Tetragonal Ir2CoAl3 from first principles

The starting structure is a calculated one from the Open Quantum Materials Database.

Method
r2SCAN: meta-GGA DFT (VASP), gave the structure
PBEsol: plane-wave DFT (VASP), relaxed for itself
MACE-MPA-0: machine-learned potential, relaxed for itself
LDA: plane-wave DFT (GPAW), at the r2SCAN geometry

Computing times, on virtual CPUs of a shared Intel Xeon server
Method | k-points | One run
r2SCAN (VASP) | 12×12×4 | not given
r2SCAN (GPAW) | 12×12×4 | 15 min on 8 CPUs
PBEsol (VASP) | 12×12×4 | not given
LDA (GPAW) | 12×12×4 | 5.2 min on 2 CPUs
r2SCAN+SOC (VASP) | 12×12×4 | not given
LAK (VASP) | 12×12×4 | not given
r2SCAN-L (VASP) | 12×12×4 | not given
HSE06 (VASP) | 10×10×4 | not given
MACE-MPA-0 | n/a | under 1 s on 1 CPU
PBEsol+DMFT (w2dynamics) | 18×18×6 | not given
One run is the wall time to compute the 6-atom cell from scratch, at fixed geometry with those k-points, plus any analysis of its bands, orbitals and charges, which differs between methods. HSE06 (VASP) takes its exact exchange from every second k-point along each axis. DMFT's k-points and times are for primitive cells, which can have fewer atoms, and one run covers its bands and all the iterations of its loop.

r2SCAN tends to overstate a metal's moments. The density of states is a broadened average over interpolated bands, and can be 20% or more from the value at the Fermi level itself. Bulk Ir2CoAl3 was computed with parallel spins. At its relaxed geometry under PBEsol, the lower of two antiparallel starts ends within 15 meV per magnetic atom, so the true order is left open. That test may not hold for r2SCAN, which finds much larger moments.

Structure
The crystal is tetragonal, P4/mmm (No. 123), with a = 2.954 Å, c = 8.781 Å. Its sites are Al 1d (1/2, 1/2, 1/2), 2h (1/2, 1/2, 0.153); Co 1a (0, 0, 0); Ir 2g (0, 0, 0.327).

Properties
Property | r2SCAN | PBEsol | MACE-MPA-0 | LDA
Formation energy (eV/atom) | −0.918 | −0.845 | −0.837 | n/a
Spin moment per atom (μB) | 0.07 | 0.04 | n/a | 0.00
Volume per atom (Å³) | 12.77 | 12.70 | 12.99 | n/a
Bulk modulus (GPa) | 229 | 229 | 239 | n/a
Density of states at E_F (states/eV per atom) | 0.18 | 0.26 | n/a | 0.30
Shear modulus (GPa) | 136 | 131 | 118 | n/a

It has no band gap in r2SCAN, and the states at the Fermi level are mainly Co d and Ir d. It has none in HSE06 either. RPA@PBEsol in the program VASP has no result, as its orbitals don't keep the cell's spin state. Dynamical mean-field theory (PBEsol+DMFT in w2dynamics; U = 7.3 eV and J = 0.88 eV on Co d) describes the paramagnet at 600 K. Such results depend on U and J. The paramagnet is a Fermi liquid. It has a mass enhancement of 1.4 and no large unscreened d moment.

Stability
At 0 K, PBEsol finds no imaginary vibration at the zone centre.